Computed properties of Na3LiH8O4Cl4 (C2/m)

Na3LiH8O4Cl4 was derived from LiH2OCl (Cmcm) by replacing 75% of the Li by Na in an ordered pattern.

How was it computed?
Our DFT code relaxed the cell in PBE, with our DFT code's soft PAW datasets, plane waves to 420 eV, Gaussian smearing of 0.02 eV. That geometry also served for the hybrid HSE06@PBE (GPAW). A copy was also relaxed with the machine-learned potential SevenNet-0.

Computing times, on virtual CPUs of a shared Intel Xeon (Granite Rapids) server
Method | k-points | One run
PBE (our DFT code) | 4×4×3 | 50 s on 1 CPU
r2SCAN (our DFT code) | 4×4×3 | 34 s on 1 CPU
HSE06@PBE (GPAW) | 2×2×2 | not given
SevenNet-0 | n/a | under 1 s on 1 CPU
One run is the wall time to compute the 20-atom cell from scratch, at fixed geometry with those k-points, plus any analysis of its bands, orbitals and charges, which differs between methods.

Where are the atoms?
{"space_group": "C2/m (No. 12)", "abc_angstrom": [8.317, 8.017, 8.293], "angles": [90, 90.11, 90], "sites": [["H", "8j", 0.3283, 0.4041, 0.0848], ["H", "8j", 0.2128, 0.0961, 0.5969], ["Na", "2b", 0, 0.5, 0], ["Li", "2d", 0, 0.5, 0.5], ["Na", "4i", 0.1734, 0, 0.2604], ["O", "4i", 0.2587, 0, 0.5383], ["O", "4i", 0.7854, 0, 0.0235], ["Cl", "8j", 0.4425, 0.2355, 0.2595]]}

What is known of its stability?
At 0 K, PBE finds no imaginary vibration at the zone centre.

What does the calculation predict?
Property | PBE | HSE06@PBE | SevenNet-0
Band gap (eV) | 5.05 | 6.38 | n/a
Formation energy (eV/atom) | −1.350 | n/a | −1.398
Volume per atom (Å³) | 13.82 | n/a | 13.71
Bulk modulus (GPa) | 21 | n/a | 20
Harmonic-mean electron mass (m_e) | 0.462 | n/a | n/a
Shear modulus (GPa) | 11 | n/a | 10

In PBE the gap is nearly direct; the valence edge is mainly Cl p.